NbPt8 (I4/mmm)

The starting structure is a calculated one, made by putting other elements into a structure from the Materials Project or the Crystallography Open Database and relaxing it with the learned potential PET-OMat.

We optimised the atoms and lattice with plane-wave r2SCAN in our DFT code, keeping the symmetry. We then ran the hybrid HSE06 (our DFT code) on the result. For comparison we relaxed it with PBEsol (our DFT code) and the machine-learned potential SevenNet-l3i5.

Computing times, on virtual CPUs of a shared AMD EPYC server
Method | k-points | One run
r2SCAN (our DFT code) | 9×9×9 | 94 s on 1 CPU
r2SCAN (VASP) | 9×9×9 | not given
PBEsol (our DFT code) | 9×9×9 | 47 s on 1 CPU
rMS-RPBEl (VASP) | 9×9×9 | not given
r2SCAN+SOC (our DFT code) | 9×9×9 | 1.8 min on 2 CPUs
HSE06 (our DFT code) | 9×9×9 | 54 s on 16 CPUs
SevenNet-l3i5 | n/a | under 1 s on 1 CPU
One run is the wall time to compute the 9-atom cell from scratch, at fixed geometry with those k-points, plus any analysis of its bands, orbitals and charges, which differs between methods.

HSE06 tends to make a metal's bands too wide and its moments too large, so a GGA is often nearer to measurement. The density of states is a broadened average over interpolated bands, and can be 20% or more from the value at the Fermi level itself.

The crystal is tetragonal (I4/mmm). Its primitive cell in extended XYZ format, in Å:
9
Lattice="-4.2022 4.2022 1.9656 4.2022 -4.2022 1.9656 4.2022 4.2022 -1.9656" pbc="T T T"
Nb 0 0 0
Pt 2.837 2.837 0
Pt 1.365 1.365 1.966
Pt 1.365 -1.365 1.966
Pt -1.365 1.365 1.966
Pt 2.772 0 0
Pt 5.632 0 0
Pt 0 2.772 0
Pt 0 5.632 0

At 0 K, PBEsol finds no imaginary vibration at the zone centre.

Formation energy (eV/atom): r2SCAN gives −0.415, PBEsol gives −0.396, SevenNet-l3i5 gives −0.389
Volume per atom (Å³): r2SCAN gives 15.43, PBEsol gives 15.16, SevenNet-l3i5 gives 15.94
Bulk modulus (GPa): PBEsol gives 284, SevenNet-l3i5 gives 236
Density of states at E_F (states/eV per atom): r2SCAN gives 0.84, HSE06 gives 0.67, PBEsol gives 0.87
Shear modulus (GPa): PBEsol gives 99, SevenNet-l3i5 gives 53
Debye temperature from elasticity (K): PBEsol gives 300, SevenNet-l3i5 gives 223
Highest phonon at Γ (cm⁻¹): PBEsol gives 200, SevenNet-l3i5 gives 206

It has no band gap in r2SCAN, and the states at the Fermi level are mainly Pt d. It has none in HSE06 either.